Relaxed structures: CsSnGaF6

One point defect at a time was put into CsSnGaF6: F vacancy (site 1 of 6); F vacancy (site 2 of 6); F interstitial. The perfect cell has 27 atoms. Its lattice was held, and the atoms relaxed.

A neutral F vacancy (site 1 of 6) in CsSnGaF6 (P1), 27-atom cell, spin-polarized, relaxed in PBEsol:
26
Lattice="-2.6647 -4.9907 5.8144 5.6669 0.0346 5.8076 -2.985 5.0327 5.8133" pbc="T T T"
F -1.154 1.297 2.499
F 2.618 0.173 4.41
F -1.331 -2.491 4.48
F -1.364 2.592 4.627
Cs -0.1 0.072 5.835
F -0.739 -4.177 7.75
F 1.775 1.293 7.814
F 0.423 -1.568 8.138
F -1.375 1.333 8.199
F 1.774 -3.75 8.529
F -2.585 3.63 8.459
Sn -0.346 3.512 8.715
Sn -2.793 -1.73 8.798
Sn 2.718 -1.693 8.783
Ga 0.013 -3.165 9.141
Ga -2.883 1.862 9.208
Ga 2.856 1.879 9.161
F -2.923 0.172 10.098
F 2.793 0.283 10.17
F 1.465 2.656 10.166
F 1.363 -2.216 10.428
F -1.483 2.572 10.411
Cs 2.872 -4.901 11.563
Cs 0.013 0.231 11.671
F 1.535 1.5 13.726
F 0.647 -1.413 14.165

A neutral F vacancy (site 2 of 6) in CsSnGaF6 (P1), 27-atom cell, spin-polarized, relaxed in PBEsol:
26
Lattice="-2.6647 -4.9907 5.8144 5.6669 0.0346 5.8076 -2.985 5.0327 5.8133" pbc="T T T"
F -1.151 1.302 2.508
F 2.784 0.087 4.373
F -1.291 -2.436 4.464
F -1.466 2.626 4.621
Cs -0.038 0.108 5.8
Cs 5.557 0.063 5.797
F 1.732 1.256 7.868
F 0.449 -1.439 8.311
F -1.319 1.298 8.275
F -2.505 3.624 8.425
Sn 2.715 -1.719 8.682
Sn -2.872 -1.589 8.811
Sn -0.192 3.34 8.761
Ga 0.052 -3.217 9.11
Ga 2.87 1.834 9.176
Ga -2.858 1.902 9.224
F -2.942 0.235 10.186
F 2.801 0.219 10.151
F 1.406 2.565 10.2
F 1.499 -2.481 10.333
F -1.346 -2.392 10.293
F -1.425 2.578 10.425
Cs 0.057 0.057 11.595
F 1.596 1.429 13.747
F -1.264 1.321 13.964
F 0.485 -1.435 14.177

A neutral F interstitial in CsSnGaF6 (P1), 27-atom cell, spin-polarized, relaxed in PBEsol:
28
Lattice="-2.6647 -4.9907 5.8144 5.6669 0.0346 5.8076 -2.985 5.0327 5.8133" pbc="T T T"
F 2.708 0.134 4.199
F -1.381 2.43 4.475
F -1.181 -2.449 4.608
Cs 0.183 -0.058 5.855
F 2.963 -1.103 6.956
F 1.527 1.591 7.789
F -1.068 -3.438 7.902
F 4.369 1.439 7.999
F -1.451 1.33 8.073
F 1.694 -3.638 8.19
F -2.542 3.638 8.543
F 0.649 -1.371 8.583
Sn -2.815 -1.705 8.664
Sn -0.17 3.264 8.655
Sn 2.821 -1.849 8.795
Ga 2.852 1.901 9.038
Ga 0.143 -3.143 9.259
Ga -2.835 1.883 9.255
F 2.794 0.166 9.839
F -2.923 0.198 10.086
F 1.448 2.543 10.163
F -1.278 -2.384 10.268
F -1.302 2.428 10.35
F 1.505 -2.634 10.539
Cs 0.085 0.082 11.597
Cs 2.63 4.935 11.657
F 1.409 1.652 13.846
F 0.504 -1.304 14.212
